Ti3W5 (Im-3m)

This crystal was derived from Nb3W5 (Im-3m) by replacing Nb by Ti.

Method
r2SCAN: meta-GGA DFT (our DFT code), gave the structure
PBEsol: plane-wave DFT (our DFT code), relaxed for itself

Computing times, on virtual CPUs of a shared AMD EPYC server
Method | k-points | One run
r2SCAN (our DFT code) | 8×8×8 | 28 s on 1 CPU
PBEsol (our DFT code) | 8×8×8 | 14 s on 1 CPU
r2SCAN+SOC (VASP) | 8×8×8 | not given
HSE06 (our DFT code) | 7×7×7 | 45 s on 6 CPUs
HISS (our DFT code) | 7×7×7 | 44 s on 6 CPUs
PBEsol+DMFT (w2dynamics) | 12×12×12 | not given
One run is the wall time to compute the 8-atom cell from scratch, at fixed geometry with those k-points, plus any analysis of its bands, orbitals and charges, which differs between methods. DMFT's k-points and times are for primitive cells, which can have fewer atoms, and one run covers its bands and all the iterations of its loop.

The resistivity is only the part that phonons cause in a perfect, ordered crystal, by the Boltzmann equation with harmonic phonons and no thermal expansion. In tests, half of 74 compounds measured 1.1 to 2 times r2SCAN's value, or 1.2 to 2.1 times PBEsol's, in part from their defects. A quarter measured more, carbides often several times as much, and a few about a third less than was computed. Spin-orbit coupling is left out, and can matter with W: in tests with Ta, W, Re, Ir and Pt, leaving it out put the resistivity 4 to 36% low.

Properties
Method | Formation energy (eV/atom) | Volume per atom (Å³) | Resistivity from phonons at 300 K (mean over directions), in μΩ cm | Bulk modulus (GPa)
r2SCAN | 0.039 | 15.80 | 18.22 | n/a
PBEsol | −0.001 | 15.49 | 15.93 | 234

It has no band gap in r2SCAN, and the states at the Fermi level are mainly W d and Ti d. It has none in HSE06 or HISS either. VdW-DF2 in the program VASP disagrees on the volume per atom, giving 16.91 Å³. Dynamical mean-field theory (PBEsol+DMFT in w2dynamics; U = 3.7 eV and J = 0.57 eV on Ti d) describes the paramagnet at 600 K. Such results depend on U and J. The paramagnet is a Fermi liquid. It has a mass enhancement of 1.1 and no large unscreened d moment.

Stability
At 0 K, r2SCAN finds no imaginary vibration in a supercell of 64 atoms. In r2SCAN it is unstable against its elements.

Structure
The crystal is cubic (Im-3m). Its primitive cell in POSCAR format:
Ti3W5
1.0
-3.1617 3.1617 3.1617
3.1617 -3.1617 3.1617
3.1617 3.1617 -3.1617
Ti W
3 5
Direct
0 0.5 0.5
0.5 0 0.5
0.5 0.5 0
0 0 0
0.5 0.5 0.5
0.5 0 0
0 0 0.5
0 0.5 0